Relaxed structures: CoAsS

One point defect at a time was put into CoAsS: As-on-Co antisite; S interstitial. The perfect cell has 24 atoms. Its lattice was held, and the atoms relaxed.

CoAsS (Pmn21), relaxed in PBEsol:
{"group": "Pmn2_1", "cell": {"a": 3.44, "b": 4.529, "c": 5.492}, "sites": [["As", "2a", 0, 0.0387, 0.3709], ["Co", "2a", 0, 0.2654, 0.997], ["S", "2a", 0, 0.4533, 0.6259]]}

A neutral As-on-Co antisite in CoAsS (Pmn21), 24-atom cell, relaxed in PBEsol:
24
Lattice="0.0081 -5.4917 -4.5289 -0.0081 -5.4917 4.5289 -6.8879 0 4.5166" pbc="T T T"
S -0.699 -3.465 -1.962
Co -4.338 -5.466 -1.203
Co -0.817 -5.466 -1.197
As -0.686 -7.492 -0.263
As -0.863 -2.034 -0.158
As -2.58 -4.772 0.146
As -6.026 -4.776 0.18
As -2.582 -8.229 1.068
Co -2.582 -2.735 1.202
S -6.024 -6.178 2.037
S -2.584 -6.022 2.108
S -2.584 -0.708 2.08
S -4.31 -3.443 2.462
S -0.858 -3.443 2.468
S -4.462 -8.957 2.56
Co -4.341 -5.482 3.316
Co -0.831 -5.482 3.322
As -4.481 -2 4.259
As -4.304 -7.525 4.365
As -2.588 -4.978 4.664
As -6.023 -4.776 4.708
Co -6.011 -8.22 5.737
Co -6.049 -2.728 5.737
S -6.031 -6.178 6.566

A neutral S interstitial in CoAsS (Pmn21), 24-atom cell, spin-polarized, relaxed in PBEsol:
25
Lattice="0.0081 -5.4917 -4.5289 -0.0081 -5.4917 4.5289 -6.8879 0 4.5166" pbc="T T T"
S -0.787 -3.505 -2.186
Co -4.297 -5.477 -1.222
Co -0.858 -5.477 -1.216
S -2.579 -2.631 -0.448
As -0.482 -1.945 -0.376
As -0.874 -7.533 -0.185
As -5.986 -4.774 0.135
As -2.58 -4.862 0.235
Co -2.582 -8.272 1.156
Co -2.583 -2.851 1.591
S -6.068 -6.176 1.999
S -2.584 -6.256 2.094
S -2.584 -0.721 2.079
S -4.373 -8.997 2.337
S -4.387 -3.451 2.492
S -0.782 -3.451 2.498
Co -4.387 -5.448 3.276
Co -0.785 -5.448 3.283
As -4.685 -7.436 4.145
As -4.293 -2.042 4.338
As -6.062 -4.774 4.664
As -2.588 -4.845 4.655
Co -6.015 -8.24 5.698
Co -6.045 -2.748 5.698
S -5.987 -6.176 6.528
